Relaxed structures: HfVS2Se2

Sheets with different numbers of (100) layers were taken from layered HfVS2Se2, stacked as in the bulk. Indices refer to the conventional cell of the ordered crystal (Cm). On the hexagonal axes of the simpler crystal in which V and Hf aren't told apart, (100) is of the type {0001}. Each sheet stands free in vacuum, and its atoms and in-plane lattice relaxed.

HfVS2Se2 (Cm), spin-polarized, relaxed in r2SCAN+D3(BJ)-ATM:
{"group": "Cm", "cell": {"a": 13.527, "b": 3.527, "c": 6.109, "beta": 116.8}, "sites": [["Hf", "2a", 0.0091, 0, 0.0085], ["S", "2a", 0.1163, 0, 0.7654], ["S", "2a", 0.1229, 0.5, 0.3016], ["Se", "2a", 0.3711, 0, 0.6971], ["Se", "2a", 0.375, 0.5, 0.2206], ["V", "2a", 0.0056, 0.5, 0.5069]]}

A sheet of HfVS2Se2 (Cm), 1 layer, spin-polarized, relaxed in r2SCAN+D3(BJ):
6
Lattice="6.1053 0 0 0 3.5253 0 0 0 16.0839" pbc="T T F"
Se 5.044 1.763 6.513
Se 2.111 0 6.57
V 3.064 1.763 8.146
Hf 6.103 0 8.196
S 3.96 0 9.48
S 1.086 1.763 9.573

A sheet of HfVS2Se2 (Cm), 1 layer, spin-polarized, relaxed in rVV10:
6
Lattice="6.1665 0 0 0 3.5512 0 0 0 16.0839" pbc="T T F"
Se 2.128 0 6.543
Se 5.081 1.776 6.488
V 3.106 1.776 8.146
Hf 0.001 0 8.21
S 3.995 0 9.499
S 1.105 1.776 9.595

A sheet of HfVS2Se2 (Cm), 1 layer, spin-polarized, relaxed in r2SCAN+D3(BJ)-ATM:
6
Lattice="6.1075 0 0 0 3.5269 0 0 0 16.0839" pbc="T T F"
Se 5.045 1.763 6.514
Se 2.112 0 6.571
V 3.064 1.763 8.147
Hf 6.106 0 8.195
S 3.962 0 9.48
S 1.087 1.763 9.572

A sheet of HfVS2Se2 (Cm), 2 layers, spin-polarized, relaxed in r2SCAN+D3(BJ):
12
Lattice="6.1019 0 0 0 3.5228 0 0 0 22.0818" pbc="T T F"
Se 5.033 1.761 6.505
Se 2.118 0 6.569
Hf 6.099 0 8.171
V 3.056 1.761 8.161
S 3.966 0 9.484
S 1.081 1.761 9.558
Se 2.017 0 12.527
Se 5.172 1.761 12.57
V 0.035 0 14.129
Hf 3.068 1.761 14.212
S 0.922 1.761 15.481
S 4.165 0 15.579

A sheet of HfVS2Se2 (Cm), 2 layers, spin-polarized, relaxed in rVV10:
12
Lattice="6.1685 0 0 0 3.5526 0 0 0 22.0818" pbc="T T F"
Se 2.139 0 6.54
Se 5.072 1.776 6.476
Hf 6.165 0 8.173
V 3.091 1.776 8.167
S 4.006 0 9.504
S 1.097 1.776 9.576
Se 2.031 0 12.505
Se 5.218 1.776 12.542
V 0.055 0 14.117
Hf 3.107 1.776 14.24
S 0.926 1.776 15.5
S 4.224 0 15.605

A sheet of HfVS2Se2 (Cm), 2 layers, spin-polarized, relaxed in r2SCAN+D3(BJ)-ATM:
12
Lattice="6.107 0 0 0 3.5265 0 0 0 22.0818" pbc="T T F"
Se 5.04 1.763 6.488
Se 2.121 0 6.551
V 3.061 1.763 8.142
Hf 0 0 8.154
S 3.971 0 9.464
S 1.085 1.763 9.539
Se 2.016 0 12.545
Se 5.175 1.763 12.589
V 0.032 0 14.149
Hf 3.068 1.763 14.229
S 0.921 1.763 15.498
S 4.166 0 15.596
